Relaxed structures: SnTiO3

In SnTiO3, a fraction x of the Sn atoms was replaced by Ge. Every composition used one cell of 10 atoms with 2 of these sites, and the atoms and the lattice relaxed.

SnGeTi2O6 (Pm), unstable to distortion according to a learned potential, relaxed in rVV10:
{"group": "Pm", "cell": {"a": 6.249, "b": 3.65, "c": 6.884, "beta": 112.45}, "sites": [["Ge", "1b", 0.4024, 0.5, 0.6979], ["O", "1a", 0.2067, 0, 0.6808], ["O", "1a", 0.7038, 0, 0.6179], ["O", "1a", 0.9406, 0, 0.093], ["O", "1b", 0.0672, 0.5, 0.9133], ["O", "1b", 0.3025, 0.5, 0.3967], ["O", "1b", 0.7998, 0.5, 0.3165], ["Sn", "1a", 0.5718, 0, 0.2822], ["Ti", "1a", 0.9932, 0, 0.8099], ["Ti", "1b", 0.012, 0.5, 0.1919]]}

GeTiO3 (P21/m), relaxed in rVV10:
{"group": "P2_1/m", "cell": {"a": 6.203, "b": 3.548, "c": 6.985, "beta": 115.02}, "sites": [["Ge", "2e", 0.4191, 0.75, 0.6989], ["O", "2e", 0.0878, 0.75, 0.9272], ["O", "2e", 0.2214, 0.25, 0.6919], ["O", "2e", 0.2887, 0.75, 0.3979], ["Ti", "2e", 0.0074, 0.25, 0.8136]]}
